Computed properties of CrTaNb2N4 (R-3m)

This crystal was derived from TiTaNb2N4 (R-3m; itself made from NbN by substitution) by replacing Ti by Cr.

How was it computed?
VASP relaxed the cell in PBEsol, with PBE PAW potentials (N, Cr_pv, Nb_sv, Ta_pv), a 520 eV cutoff, Gaussian smearing of 0.1 eV. A copy was also relaxed with the machine-learned potential MACE-MPA-0.

Computing times, on virtual CPUs of a shared server
Method | k-points | One run
PBEsol (VASP) | 13×13×13 | 3.4 min on 12 CPUs
MACE-MPA-0 | n/a | under 1 s on 1 CPU
One run is the wall time to compute the 8-atom cell from scratch, at fixed geometry with those k-points, plus any analysis of its bands, orbitals and charges, which differs between methods.

A machine-learned potential finds that this structure, once disturbed, distorts and gains at least 45 meV per atom. The density of states is a broadened average over interpolated bands, and can be 20% or more from the value at the Fermi level itself. The spins were started parallel, and another order may lie lower.

What does the calculation predict?
Property | PBEsol | MACE-MPA-0
Formation energy (eV/atom) | −1.006 | −0.806
Spin moment per atom (μB) | 0.27 | n/a
Volume per atom (Å³) | 10.00 | 10.34
Bulk modulus (GPa) | n/a | 294
Density of states at E_F (states/eV per atom) | 0.47 | n/a

It has no band gap in PBEsol, and the states at the Fermi level are mainly Nb d and Cr d. In Quantum ESPRESSO, PBEsol converged to another spin state.

What is known of its stability?
At 0 K, MACE-MPA-0 finds it unstable, with imaginary vibration at the zone centre (down to 38i cm⁻¹).

Where are the atoms?
The crystal is trigonal (R-3m). Its primitive cell in POSCAR format:
CrTaNb2N4
1.0
-3.0606 0 0
1.5303 -2.6505 0
1.5303 0.8835 9.8585
N Cr Nb Ta
4 1 2 1
Direct
0.751 0.8755 0.6265
0.249 0.1245 0.3735
0.7399 0.37 0.1099
0.2601 0.63 0.8901
0 0 0
0.4944 0.7472 0.2416
0.5056 0.2528 0.7584
0 0.5 0.5